Relaxed structures: CsKAgSb

Films of CsKAgSb with (110) faces were cut to different thicknesses. Each has the bulk's composition, and bare surfaces. Indices refer to the conventional cell of the ordered crystal (Ama2). The in-plane lattice was held at the bulk's, and all atoms relaxed.

CsKAgSb (Ama2), relaxed in r2SCAN:
{"group": "Ama2", "cell": {"a": 6.607, "b": 8.459, "c": 11.131}, "sites": [["Ag", "4a", 0, 0, 0.3217], ["Cs", "4b", 0.25, 0.3482, 0.4998], ["K", "4b", 0.25, 0.3453, 0.1638], ["Sb", "4b", 0.25, 0.2483, 0.8339]]}

CsKAgSb (Ama2), relaxed in r2SCAN+D3(BJ):
{"group": "Ama2", "cell": {"a": 6.511, "b": 8.4, "c": 11.008}, "sites": [["Ag", "4a", 0, 0, 0.3218], ["Cs", "4b", 0.25, 0.3493, 0.5007], ["K", "4b", 0.25, 0.3472, 0.163], ["Sb", "4b", 0.25, 0.2454, 0.8338]]}

The (110) surface of CsKAgSb (Ama2), 5.1 Å film, relaxed in r2SCAN:
16
Lattice="11.1319 0 0 0 10.7344 0 0 0 16.5664" pbc="T T F"
Cs 4.654 6.283 6.15
Ag 7.916 8.428 6.129
Cs 5.061 1.371 6.64
K 10.535 5.54 6.647
K 9.299 1.111 7.2
Sb 7.553 4.048 7.631
Sb 1.543 0.729 8.134
Ag 1.991 3.419 8.309
Ag 7.557 6.624 8.257
Sb 7.109 9.314 8.432
Sb 1.987 5.995 8.935
K 3.733 8.932 9.367
K 4.969 4.503 9.92
Cs 10.627 8.672 9.927
Ag 2.35 1.615 10.438
Cs 10.22 3.76 10.417

The (110) surface of CsKAgSb (Ama2), 5.1 Å film, relaxed in PBEsol:
16
Lattice="10.9876 0 0 0 10.555 0 0 0 16.5664" pbc="T T F"
Cs 4.554 6.079 6.194
Ag 7.648 8.329 6.204
Cs 5.112 1.276 6.643
K 10.339 5.579 6.658
K 9.264 1.128 7.202
Sb 7.432 3.994 7.645
Sb 1.635 0.663 7.993
Ag 1.938 3.339 8.233
Ag 7.431 6.536 8.334
Sb 7.128 9.212 8.573
Sb 1.938 5.881 8.921
K 3.771 8.748 9.364
K 4.845 4.296 9.908
Cs 10.605 8.599 9.924
Ag 2.154 1.546 10.362
Cs 10.048 3.797 10.372

The (110) surface of CsKAgSb (Ama2), 5.1 Å film, relaxed in r2SCAN+D3(BJ):
16
Lattice="11.0089 0 0 0 10.6261 0 0 0 16.5664" pbc="T T F"
Cs 4.538 6.265 6.184
Ag 7.809 8.33 6.156
Cs 5.02 1.323 6.54
K 10.427 5.595 6.674
K 9.246 1.112 7.12
Sb 7.458 4.028 7.542
Sb 1.567 0.671 8.101
Ag 1.95 3.373 8.266
Ag 7.455 6.569 8.3
Sb 7.071 9.271 8.465
Sb 1.953 5.913 9.025
K 3.741 8.83 9.446
K 4.923 4.346 9.893
Cs 10.524 8.619 10.027
Ag 2.304 1.611 10.41
Cs 10.042 3.677 10.382

The (110) surface of CsKAgSb (Ama2), 7.7 Å film, relaxed in r2SCAN:
24
Lattice="11.1319 0 0 0 10.7344 0 0 0 19.1226" pbc="T T F"
Cs 4.836 5.763 6.167
Sb 2.134 1.243 6.852
Cs 5.815 1.219 6.901
K 10.02 2.353 6.86
K 9.501 6.317 7.038
Ag 1.937 3.758 7.643
Ag 7.303 8.787 7.657
Sb 1.695 6.39 8.141
Cs 10.902 9.512 8.514
Sb 7.314 4.089 8.765
K 3.906 9.084 8.881
Ag 2.187 1.328 9.561
Ag 7.174 6.695 9.561
K 3.906 4.307 10.242
Sb 7.314 9.301 10.358
Cs 10.902 3.879 10.608
Sb 1.695 7.001 10.981
Ag 7.303 4.604 11.466
Ag 1.937 9.632 11.479
K 9.501 7.074 12.085
Cs 5.815 1.437 12.222
K 10.02 0.303 12.262
Sb 2.134 1.414 12.27
Cs 4.836 7.627 12.956

The (110) surface of CsKAgSb (Ama2), 7.7 Å film, relaxed in PBEsol:
24
Lattice="10.9876 0 0 0 10.555 0 0 0 19.1226" pbc="T T F"
Cs 5.02 6.036 6.291
Cs 5.489 1.346 6.709
Sb 1.894 1.168 6.885
K 9.586 6 6.926
K 9.549 1.797 7.126
Ag 1.866 3.693 7.591
Ag 7.316 8.8 7.74
Sb 1.862 6.306 8.142
Sb 7.244 4.023 8.692
Cs 10.79 9.168 8.656
K 3.908 9.058 8.994
Ag 1.957 1.306 9.561
Ag 7.266 6.583 9.561
K 3.908 4.109 10.129
Sb 7.244 9.144 10.43
Cs 10.79 3.999 10.467
Sb 1.862 6.861 10.981
Ag 7.316 4.366 11.383
Ag 1.866 9.474 11.531
K 9.549 0.815 11.997
Sb 1.894 1.444 12.237
K 9.586 7.167 12.196
Cs 5.489 1.266 12.414
Cs 5.02 7.131 12.832

The (110) surface of CsKAgSb (Ama2), 7.7 Å film, relaxed in r2SCAN+D3(BJ):
24
Lattice="11.0089 0 0 0 10.6261 0 0 0 19.1226" pbc="T T F"
Cs 4.8 5.705 6.162
Sb 2.103 1.186 6.852
Cs 5.758 1.2 6.864
K 9.858 2.23 6.937
K 9.411 6.205 6.998
Ag 1.911 3.696 7.644
Ag 7.234 8.691 7.643
Sb 1.696 6.321 8.146
Cs 10.763 9.384 8.526
Sb 7.225 4.021 8.779
K 3.878 9.004 8.877
Ag 2.15 1.315 9.561
Ag 7.114 6.628 9.561
K 3.878 4.251 10.245
Sb 7.225 9.234 10.344
Cs 10.763 3.872 10.596
Sb 1.696 6.935 10.977
Ag 7.234 4.565 11.48
Ag 1.911 9.56 11.478
K 9.411 7.051 12.125
K 9.858 0.399 12.185
Sb 2.103 1.443 12.271
Cs 5.758 1.43 12.259
Cs 4.8 7.55 12.96

The (110) surface of CsKAgSb (Ama2), 10.2 Å film, relaxed in r2SCAN:
32
Lattice="11.1319 0 0 0 10.7344 0 0 0 21.6787" pbc="T T F"
Cs 5.153 6.81 6.089
Cs 5.291 1.815 6.52
K 9.845 6.533 6.785
K 9.534 1.87 7.373
Ag 7.433 9.418 7.594
Ag 1.942 4.215 7.674
Sb 1.918 1.587 8.045
Sb 1.954 6.859 8.059
Sb 7.382 4.553 8.244
Cs 10.917 9.494 9.052
K 3.875 9.46 9.258
Ag 7.448 7.062 9.362
K 4.19 4.877 9.826
Cs 10.929 4.298 10.406
Sb 7.386 9.594 10.443
Ag 1.904 1.466 10.728
Ag 7.47 4.538 10.95
Sb 1.82 7.144 11.236
Cs 5.363 1.706 11.273
K 9.756 1.127 11.853
Ag 1.882 9.677 12.317
K 9.441 7.278 12.421
Cs 5.351 7.244 12.626
Sb 1.816 1.451 13.435
Sb 7.484 4.417 13.633
Sb 7.52 9.879 13.62
Ag 7.508 1.789 14.005
Ag 1.867 7.32 14.084
K 3.968 4.134 14.306
K 4.279 10.206 14.894
Cs 10.857 4.189 15.159
Cs 10.719 9.928 15.59

The (110) surface of CsKAgSb (Ama2), 10.2 Å film, relaxed in PBEsol:
32
Lattice="10.9876 0 0 0 10.555 0 0 0 21.6787" pbc="T T F"
Cs 5.102 6.628 6.194
Cs 5.209 1.755 6.639
K 9.736 6.322 6.824
K 9.336 1.739 7.438
Ag 7.316 9.221 7.637
Ag 1.956 4.087 7.686
Sb 1.831 1.48 7.984
Sb 1.946 6.703 8.097
Sb 7.288 4.425 8.345
Cs 10.785 9.265 9.086
K 3.838 9.282 9.253
Ag 7.365 6.93 9.391
K 4.14 4.771 9.889
Cs 10.802 4.226 10.351
Sb 7.298 9.456 10.423
Ag 1.896 1.418 10.646
Ag 7.39 4.485 11.032
Cs 5.308 1.677 11.327
Sb 1.804 7.003 11.256
K 9.633 1.133 11.79
Ag 1.871 9.529 12.287
K 9.332 7.176 12.426
Cs 5.291 7.193 12.593
Sb 1.794 1.478 13.334
Sb 7.44 9.756 13.582
Sb 7.325 4.424 13.694
Ag 7.45 1.816 13.992
Ag 1.822 7.237 14.042
K 3.842 4.165 14.24
K 4.242 10.136 14.855
Cs 10.703 4.148 15.04
Cs 10.596 9.831 15.484

The (110) surface of CsKAgSb (Ama2), 10.2 Å film, relaxed in r2SCAN+D3(BJ):
32
Lattice="11.0089 0 0 0 10.6261 0 0 0 21.6787" pbc="T T F"
Cs 5.101 6.737 6.09
Cs 5.262 1.785 6.482
K 9.709 6.512 6.797
K 9.446 1.848 7.365
Ag 1.902 4.192 7.639
Ag 7.343 9.338 7.637
Sb 1.928 1.572 8.026
Sb 1.931 6.826 8.049
Sb 7.296 4.486 8.266
Cs 10.779 9.429 9.077
K 3.868 9.378 9.252
Ag 7.362 6.982 9.395
K 4.115 4.774 9.818
Cs 10.798 4.256 10.386
Sb 7.307 9.495 10.494
Ag 1.883 1.47 10.707
Ag 7.388 4.474 10.972
Sb 1.802 7.075 11.185
Cs 5.293 1.687 11.293
K 9.619 1.169 11.861
Ag 1.857 9.587 12.284
K 9.372 7.191 12.427
Cs 5.275 7.14 12.602
Sb 1.791 1.458 13.413
Sb 7.435 9.744 13.63
Sb 7.432 4.372 13.653
Ag 7.407 1.751 14.04
Ag 1.839 7.232 14.042
K 3.942 4.096 14.314
K 4.204 10.058 14.882
Cs 10.767 4.159 15.197
Cs 10.605 9.832 15.588

The (110) surface of CsKAgSb (Ama2), 12.8 Å film, relaxed in r2SCAN:
40
Lattice="11.1319 0 0 0 10.7344 0 0 0 24.2348" pbc="T T F"
Cs 5.388 6.071 6
K 9.929 5.352 6.405
Sb 1.717 0.563 7.128
Cs 5.327 1.414 7.089
Sb 2.079 5.853 7.18
Ag 7.768 8.396 7.182
Ag 1.896 3.208 7.271
K 9.508 1.215 7.828
Cs 11.106 8.506 8.761
K 3.612 8.72 8.963
Sb 7.394 4.002 9.432
Ag 7.478 6.681 9.51
Sb 7.322 9.429 9.591
Ag 1.87 1.251 9.714
K 3.762 4.64 10.042
Cs 0.009 4.577 10.144
Cs 5.438 1.364 11.531
K 9.366 1.346 11.774
Sb 1.802 7.35 11.922
Ag 7.505 4.676 12.117
Ag 1.881 10.043 12.117
Sb 1.802 2.002 12.313
K 9.366 8.006 12.461
Cs 5.438 7.988 12.704
Cs 0.009 4.775 14.09
K 3.762 4.712 14.193
Ag 1.87 8.1 14.521
Sb 7.322 10.657 14.644
Ag 7.478 2.671 14.725
Sb 7.394 5.35 14.803
K 3.612 0.632 15.272
Cs 11.106 0.846 15.474
K 9.508 8.137 16.407
Ag 1.896 6.144 16.964
Ag 7.768 0.955 17.052
Sb 2.079 3.498 17.055
Cs 5.327 7.938 17.146
Sb 1.717 8.789 17.107
K 9.929 4 17.83
Cs 5.388 3.281 18.235

The (110) surface of CsKAgSb (Ama2), 12.8 Å film, relaxed in PBEsol:
40
Lattice="10.9876 0 0 0 10.555 0 0 0 24.2348" pbc="T T F"
Cs 5.306 5.941 6.149
K 9.758 5.312 6.512
Sb 1.714 0.505 7.191
Cs 5.262 1.365 7.203
Sb 2.03 5.75 7.3
Ag 7.639 8.234 7.282
Ag 1.879 3.127 7.4
K 9.394 1.185 7.829
Cs 10.95 8.367 8.84
K 3.598 8.565 9.032
Sb 7.294 3.901 9.471
Ag 7.388 6.555 9.603
Sb 7.241 9.281 9.673
Ag 1.854 1.203 9.754
K 3.735 4.558 10.101
Cs 10.98 4.494 10.187
Cs 5.362 1.333 11.538
K 9.256 1.315 11.744
Sb 1.783 7.207 11.915
Ag 7.405 4.598 12.117
Ag 1.863 9.875 12.117
Sb 1.783 1.988 12.319
K 9.256 7.881 12.491
Cs 5.362 7.862 12.697
Cs 10.98 4.702 14.048
K 3.735 4.637 14.134
Ag 1.854 7.993 14.48
Ag 7.388 2.64 14.632
Sb 7.241 10.469 14.562
Sb 7.294 5.294 14.764
K 3.598 0.631 15.203
Cs 10.95 0.828 15.395
K 9.394 8.01 16.405
Ag 1.879 6.069 16.834
Sb 2.03 3.446 16.935
Ag 7.639 0.961 16.953
Cs 5.262 7.83 17.032
Sb 1.714 8.69 17.044
K 9.758 3.883 17.723
Cs 5.306 3.254 18.086

The (110) surface of CsKAgSb (Ama2), 12.8 Å film, relaxed in r2SCAN+D3(BJ):
40
Lattice="11.0089 0 0 0 10.6261 0 0 0 24.2348" pbc="T T F"
Cs 5.356 5.996 6.035
K 9.813 5.279 6.443
Sb 1.695 0.513 7.128
Cs 5.282 1.392 7.099
Sb 2.069 5.789 7.216
Ag 7.691 8.317 7.225
Ag 1.871 3.151 7.313
K 9.393 1.192 7.846
Cs 10.976 8.4 8.814
K 3.594 8.618 8.995
Sb 7.303 3.937 9.439
Ag 7.388 6.607 9.562
Sb 7.243 9.347 9.632
Ag 1.84 1.222 9.709
K 3.726 4.589 10.081
Cs 11.001 4.536 10.159
Cs 5.367 1.343 11.525
K 9.26 1.319 11.745
Sb 1.781 7.258 11.939
Ag 7.413 4.629 12.117
Ag 1.855 9.942 12.117
Sb 1.781 2 12.296
K 9.26 7.938 12.49
Cs 5.367 7.915 12.709
Cs 11.001 4.721 14.075
K 3.726 4.668 14.154
Ag 1.84 8.035 14.526
Sb 7.243 10.536 14.603
Ag 7.388 2.65 14.673
Sb 7.303 5.321 14.796
K 3.594 0.639 15.24
Cs 10.976 0.857 15.421
K 9.393 8.066 16.389
Ag 1.871 6.106 16.921
Ag 7.691 0.94 17.01
Sb 2.069 3.468 17.019
Cs 5.282 7.865 17.136
Sb 1.695 8.745 17.107
K 9.813 3.979 17.792
Cs 5.356 3.261 18.199
